Crystal record: BaCa2Mn2O7 (Cmcm)

The starting structure is that of Ca3Mn2O7 (Cmc21), with the Ca on one of its sites replaced by Ba.

Method
VASP relaxed the atoms and the lattice in PBE+U, with PBE PAW potentials (O, Ca_pv, Mn_pv, Ba_sv_GW), a 520 eV cutoff, Gaussian smearing of 0.05 eV, U = 3.9 eV on Mn d and 4×4×4 k-points along the computed cell's own vectors. r2SCAN was run once at that geometry, with no U, from the same starting spins. The spins are collinear and spin–orbit coupling is left out, so no moment has an orbital part. An atom's moment is the part within a sphere round it, so the atoms' moments needn't add up to the cell's. In a test, such moments on V to Ni lay typically 0.2 to 0.4 μB from measured ordered moments. In a test, a search of spin orders like the one below ended with antiparallel spins for three in four known antiferromagnets, and with parallel ones for seven in eight ferromagnets.

Computing times, on virtual CPUs of a shared server
Method | k-points | Work | Runs | Total CPU time
PBE+U (VASP) | 4×4×4 | 1 cell of 24 atoms, relaxed | 8 | 6.6 h
r2SCAN (VASP) | 4×4×4 | 1 cell of 24 atoms, fixed geometry | 1 | 2.4 h
A total includes any relaxation, mostly from another method's geometry, and further runs for band edges, spin states, other properties or references, whose cells and meshes can differ.

The PBE+U formation energy is against the pure elements, each relaxed by the same method but with no U on Mn. It includes the fitted corrections of Wang et al. (2021) that the Materials Project uses: −0.687 eV for each O and −1.668 eV for each Mn. In a test on known compounds, such values lay typically 0.05 eV per atom from measured enthalpies, and over 0.18 in one case of ten. It doesn't show whether the crystal is stable against other compounds.

Results
Property | Method and value
Net spin moment of the 24-atom cell | PBE+U gives 0.00 μB, r2SCAN gives 0.00 μB
Formation energy | PBE+U gives −2.600 eV/atom
Volume | PBE+U gives 12.20 Å³ per atom

In PBE+U the state given has antiparallel spins that cancel, and a gap at the computed k-points. Its spins started with sizes of 5 μB on Mn. The crystal was first relaxed from a start with parallel spins, and two other patterns of signs were then tried at that geometry. The lower lay 3 meV per atom of Mn below the first state, so it was relaxed in its turn and is the one given. The first had parallel spins, with a net moment of 12.01 μB for this cell. So small a difference leaves the true order open. The relaxation kept the symmetry of the atoms and their starting spins. Any distortions of under 0.02 Å were then averaged out. The crystal started in the space group Cmc21 and ended in Cmcm. That change may belong to this one state at 0 K, and need not be seen in a sample.

Structure
The crystal is orthorhombic (Cmcm). Its 24-atom cell in fractional coordinates:
a, b, c = 10.225, 10.225, 5.44 Å; α, β, γ = 90°, 90°, 31°
O 0.2656 0.7345 0.2517
O 0.7345 0.2656 0.7517
O 0.1006 0.1006 0.5017
O 0.1006 0.1006 0.0017
O 0.8994 0.8994 0.0017
O 0.8994 0.8994 0.5017
O 0.6117 0.6117 0.5017
O 0.6117 0.6117 0.0017
O 0.3883 0.3883 0.0017
O 0.3883 0.3883 0.5017
O 0.4173 0.9817 0.2517
O 0.9817 0.4173 0.7517
O 0.5827 0.0183 0.7517
O 0.0183 0.5827 0.2517
Ca 0.5796 0.0487 0.2517
Ca 0.0487 0.5796 0.7517
Ca 0.4204 0.9513 0.7517
Ca 0.9513 0.4204 0.2517
Mn 0.146 0.6456 0.2517
Mn 0.6456 0.146 0.7517
Mn 0.854 0.3544 0.7517
Mn 0.3544 0.854 0.2517
Ba 0.7521 0.2479 0.2517
Ba 0.2479 0.7521 0.7517

Spin moments in μB, in the same order of atoms:
PBE+U: 0.00 0.00 0.00 0.00 0.00 0.00 0.00 0.00 0.00 0.00 0.05 −0.05 0.05 −0.05 0.01 −0.01 0.01 −0.01 3.02 −3.02 3.02 −3.02 0.00 0.00
r2SCAN: 0.00 0.00 0.00 0.00 0.00 0.00 0.00 0.00 0.00 0.00 0.01 −0.01 0.01 −0.01 0.01 −0.01 0.01 −0.01 2.77 −2.77 2.77 −2.77 0.00 0.00